Relaxed structures: Sb6SSe4Te4

Sheets with different numbers of (001) layers were taken from layered Sb6SSe4Te4, stacked as in the bulk. Indices refer to the conventional cell of the ordered crystal (Cm). Each sheet stands free in vacuum, and its atoms and in-plane lattice relaxed.

A sheet of Sb6SSe4Te4 (Cm), 1 layer, relaxed in r2SCAN+D3(BJ):
15
Lattice="7.128 0 0 -3.564 6.172 0 0 0 20.1747" pbc="T T F"
Te 4.732 0 6.561
Te 1.195 2.086 6.559
Te 4.759 4.086 6.559
Sb 2.342 0 8.343
Sb 5.949 2.036 8.315
Sb 2.385 4.136 8.315
S 0.034 0 10.12
Se 3.552 2.035 10.099
Se -0.012 4.137 10.099
Sb 4.82 0 11.899
Sb 1.154 2.059 11.898
Sb 4.718 4.113 11.898
Se -1.196 2.077 13.388
Se 2.368 4.095 13.388
Te 2.404 0 13.651

A sheet of Sb6SSe4Te4 (Cm), 1 layer, relaxed in rVV10:
15
Lattice="7.2587 0 0 -3.6293 6.2861 0 0 0 20.1747" pbc="T T F"
Te 4.818 0 6.485
Te 1.217 2.126 6.483
Te 4.847 4.161 6.483
Sb 2.381 0 8.291
Sb 6.062 2.069 8.274
Sb 2.433 4.217 8.274
S 0.028 0 10.106
Se 3.617 2.073 10.101
Se -0.012 4.214 10.101
Sb 4.906 0 11.944
Sb 1.178 2.1 11.946
Sb 4.808 4.186 11.946
Se -1.22 2.12 13.467
Se 2.409 4.166 13.467
Te 2.45 0 13.725

A sheet of Sb6SSe4Te4 (Cm), 2 layers, relaxed in r2SCAN+D3(BJ):
30
Lattice="7.1372 0 0 -3.5686 6.1793 0 0 0 30.0604" pbc="T T F"
Te 4.731 0 6.52
Te 1.191 2.091 6.522
Te 4.76 4.088 6.522
Sb 2.343 0 8.314
Sb 5.946 2.043 8.267
Sb 2.377 4.137 8.267
S 0.049 0 10.094
Se 3.546 2.036 10.05
Se -0.022 4.144 10.05
Sb 1.141 2.061 11.841
Sb 4.71 4.118 11.841
Sb 4.832 0 11.851
Se 5.937 2.071 13.347
Se 2.368 4.108 13.347
Te 2.403 0 13.585
Te 7.103 0 16.486
Te 3.595 2.106 16.49
Te 0.026 4.073 16.49
Sb 1.195 2.055 18.247
Sb -2.374 4.124 18.247
Sb 4.756 0 18.272
Se 5.941 2.046 20
Se 2.373 4.133 20
S 2.439 0 20.139
Sb 0.097 0 21.843
Sb 3.52 2.033 21.819
Sb -0.049 4.147 21.819
Se 1.198 2.052 23.314
Se -2.37 4.128 23.314
Te 4.784 0 23.575

A sheet of Sb6SSe4Te4 (Cm), 2 layers, relaxed in rVV10:
30
Lattice="7.2845 0 0 -3.6422 6.3077 0 0 0 30.0604" pbc="T T F"
Te 4.828 0 6.472
Te 1.215 2.135 6.471
Te 4.857 4.173 6.471
Sb 6.073 2.079 8.244
Sb 2.43 4.228 8.244
Sb 2.383 0 8.289
S 0.044 0 10.093
Se 3.619 2.074 10.075
Se -0.024 4.234 10.075
Sb 4.929 0 11.908
Sb 1.168 2.112 11.906
Sb 4.811 4.196 11.906
Se 6.056 2.12 13.452
Se 2.414 4.187 13.452
Te 2.452 0 13.67
Te 7.248 0 16.4
Te 3.671 2.15 16.4
Te 0.028 4.158 16.4
Sb 4.829 0 18.212
Sb 1.234 2.078 18.192
Sb -2.408 4.23 18.192
Se 6.067 2.082 20
Se 2.425 4.226 20
S 2.471 0 20.055
Sb 3.611 2.098 21.848
Sb -0.031 4.209 21.848
Sb 0.086 0 21.853
Se 1.216 2.118 23.364
Se 4.858 4.19 23.364
Te 4.891 0 23.619
